Relaxed structures: BP

Superlattices of BP and BAs were built with (001) interfaces. Each has n planes of P and then n of As, and n was varied. Each stands free: its atoms and lattice relaxed, so the two kinds of layer share one in-plane lattice. The two pure crystals are given unstrained, in the same structure.

BP (F-43m), relaxed in HSE06 (VASP):
{"group": "F-43m", "cell": {"a": 4.519}, "sites": [["B", "4a", 0, 0, 0], ["P", "4c", 0.25, 0.25, 0.25]]}

B2AsP (P-4m2), 1 + 1 superlattice, relaxed in HSE06 (VASP):
{"group": "P-4m2", "cell": {"a": 3.282, "c": 4.648}, "sites": [["As", "1a", 0, 0, 0], ["B", "2g", 0, 0.5, 0.2627], ["P", "1c", 0.5, 0.5, 0.5]]}

B2AsP (P-4m2), 1 + 1 superlattice, relaxed in PBEsol (GPAW):
{"group": "P-4m2", "cell": {"a": 3.285, "c": 4.651}, "sites": [["As", "1a", 0, 0, 0], ["B", "2g", 0, 0.5, 0.2631], ["P", "1c", 0.5, 0.5, 0.5]]}

B2AsP (P-4m2), 1 + 1 superlattice, relaxed in LDA (VASP):
{"group": "P-4m2", "cell": {"a": 3.267, "c": 4.626}, "sites": [["As", "1a", 0, 0, 0], ["B", "2g", 0, 0.5, 0.2631], ["P", "1c", 0.5, 0.5, 0.5]]}

B2AsP (P-4m2), 2 + 2 superlattice, relaxed in HSE06 (VASP):
{"group": "P-4m2", "cell": {"a": 3.283, "c": 9.297}, "sites": [["As", "2g", 0, 0.5, 0.1298], ["B", "1b", 0.5, 0.5, 0], ["B", "1c", 0.5, 0.5, 0.5], ["B", "2e", 0, 0, 0.2613], ["P", "2g", 0, 0.5, 0.6202]]}

B2AsP (P-4m2), 2 + 2 superlattice, relaxed in PBEsol (GPAW):
{"group": "P-4m2", "cell": {"a": 3.286, "c": 9.303}, "sites": [["As", "2g", 0, 0.5, 0.13], ["B", "1b", 0.5, 0.5, 0], ["B", "1c", 0.5, 0.5, 0.5], ["B", "2e", 0, 0, 0.2617], ["P", "2g", 0, 0.5, 0.6201]]}

B2AsP (P-4m2), 2 + 2 superlattice, relaxed in LDA (VASP):
{"group": "P-4m2", "cell": {"a": 3.268, "c": 9.254}, "sites": [["As", "2g", 0, 0.5, 0.13], ["B", "1b", 0.5, 0.5, 0], ["B", "1c", 0.5, 0.5, 0.5], ["B", "2e", 0, 0, 0.2617], ["P", "2g", 0, 0.5, 0.6201]]}

B2AsP (P-4m2), 3 + 3 superlattice, relaxed in HSE06 (VASP):
{"group": "P-4m2", "cell": {"a": 3.283, "c": 13.945}, "sites": [["As", "1b", 0.5, 0.5, 0], ["As", "2e", 0, 0, 0.1732], ["B", "2g", 0, 0.5, 0.2608], ["B", "2g", 0, 0.5, 0.58], ["B", "2g", 0, 0.5, 0.9133], ["P", "1d", 0, 0, 0.5], ["P", "2f", 0.5, 0.5, 0.3398]]}

B2AsP (P-4m2), 3 + 3 superlattice, relaxed in PBEsol (GPAW):
{"group": "P-4m2", "cell": {"a": 3.286, "c": 13.954}, "sites": [["As", "1b", 0.5, 0.5, 0], ["As", "2e", 0, 0, 0.1734], ["B", "2g", 0, 0.5, 0.2612], ["B", "2g", 0, 0.5, 0.5799], ["B", "2g", 0, 0.5, 0.9132], ["P", "1d", 0, 0, 0.5], ["P", "2f", 0.5, 0.5, 0.34]]}

B2AsP (P-4m2), 3 + 3 superlattice, relaxed in LDA (VASP):
{"group": "P-4m2", "cell": {"a": 3.269, "c": 13.88}, "sites": [["As", "1b", 0.5, 0.5, 0], ["As", "2e", 0, 0, 0.1734], ["B", "2g", 0, 0.5, 0.2612], ["B", "2g", 0, 0.5, 0.5799], ["B", "2g", 0, 0.5, 0.9132], ["P", "1d", 0, 0, 0.5], ["P", "2f", 0.5, 0.5, 0.34]]}

B2AsP (P-4m2), 4 + 4 superlattice, relaxed in HSE06 (VASP):
{"group": "P-4m2", "cell": {"a": 3.284, "c": 18.593}, "sites": [["As", "2g", 0, 0.5, 0.1948], ["As", "2g", 0, 0.5, 0.935], ["B", "1a", 0, 0, 0], ["B", "1d", 0, 0, 0.5], ["B", "2e", 0, 0, 0.2606], ["B", "2f", 0.5, 0.5, 0.13], ["B", "2f", 0.5, 0.5, 0.3799], ["P", "2g", 0, 0.5, 0.44], ["P", "2g", 0, 0.5, 0.6802]]}

B2AsP (P-4m2), 4 + 4 superlattice, relaxed in PBEsol (GPAW):
{"group": "P-4m2", "cell": {"a": 3.287, "c": 18.605}, "sites": [["As", "2g", 0, 0.5, 0.1951], ["As", "2g", 0, 0.5, 0.935], ["B", "1a", 0, 0, 0], ["B", "1d", 0, 0, 0.5], ["B", "2e", 0, 0, 0.2609], ["B", "2f", 0.5, 0.5, 0.1301], ["B", "2f", 0.5, 0.5, 0.3801], ["P", "2g", 0, 0.5, 0.44], ["P", "2g", 0, 0.5, 0.68]]}

B2AsP (P-4m2), 4 + 4 superlattice, relaxed in r2SCAN (VASP):
{"group": "P-4m2", "cell": {"a": 3.294, "c": 18.651}, "sites": [["As", "2g", 0, 0.5, 0.1948], ["As", "2g", 0, 0.5, 0.935], ["B", "1a", 0, 0, 0], ["B", "1d", 0, 0, 0.5], ["B", "2e", 0, 0, 0.2606], ["B", "2f", 0.5, 0.5, 0.1299], ["B", "2f", 0.5, 0.5, 0.3799], ["P", "2g", 0, 0.5, 0.4399], ["P", "2g", 0, 0.5, 0.6803]]}

B2AsP (P-4m2), 4 + 4 superlattice, relaxed in LDA (VASP):
{"group": "P-4m2", "cell": {"a": 3.269, "c": 18.506}, "sites": [["As", "2g", 0, 0.5, 0.1951], ["As", "2g", 0, 0.5, 0.935], ["B", "1a", 0, 0, 0], ["B", "1d", 0, 0, 0.5], ["B", "2e", 0, 0, 0.2609], ["B", "2f", 0.5, 0.5, 0.1301], ["B", "2f", 0.5, 0.5, 0.3801], ["P", "2g", 0, 0.5, 0.44], ["P", "2g", 0, 0.5, 0.68]]}

BAs (F-43m), relaxed in HSE06 (VASP):
{"group": "F-43m", "cell": {"a": 4.77}, "sites": [["As", "4c", 0.25, 0.25, 0.25], ["B", "4a", 0, 0, 0]]}
